Crystal record: B2AlPSb2 (I-4m2)

B2AlPSb2 was built from Ga2AlPSb2 (I-4m2; itself made from GaSb by substitution) by replacing Ga by B.

Method
Structure relaxed by PBEsol in the program VASP. Also run on that structure: rSCAN (VASP). Relaxed separately: the machine-learned potential PET-OMat-S.

Computing times, on virtual CPUs of a shared server
Method | k-points | One run
PBEsol (VASP) | 11×11×11 | 66 s on 1 CPU
rSCAN (VASP) | 11×11×11 | 3.4 min on 1 CPU
PET-OMat-S | n/a | under 1 s on 1 CPU
One run is the wall time to compute the 6-atom cell from scratch, at fixed geometry with those k-points, plus any analysis of its bands, orbitals and charges, which differs between methods.

The density of states is a broadened average over interpolated bands, and can be 20% or more from the value at the Fermi level itself. PBEsol: This metal's shear constants change too much with the k-mesh or smearing to give. The formation energy's elemental references include orthorhombic P.

Structure
The crystal is tetragonal (I-4m2). Its primitive cell in extended XYZ format, in Å:
6
Lattice="0 -3.6667 0 -3.6667 0 0 1.8334 -1.8334 -8.3051" pbc="T T T"
Al 0 0 0
P -1.833 -3.667 -4.153
B -1.833 -1.833 -3.146
B 0 -3.667 -5.159
Sb 0 -1.833 -1.815
Sb 0 -1.833 -6.49

Stability
At 0 K, PET-OMat-S finds no imaginary vibration in a supercell of 24 atoms. In PBEsol it is unstable against its elements.

Properties
Property | Method and value
Formation energy (eV/atom) | PBEsol gives 0.300, PET-OMat-S gives 0.280
Volume per atom (Å³) | PBEsol gives 18.61, PET-OMat-S gives 19.10
Bulk modulus (GPa) | PBEsol gives 89, PET-OMat-S gives 85
Density of states at E_F (states/eV per atom) | PBEsol gives 0.27, rSCAN gives 0.17
Highest phonon at Γ (cm⁻¹) | PBEsol gives 597, PET-OMat-S gives 595

It has no band gap in PBEsol.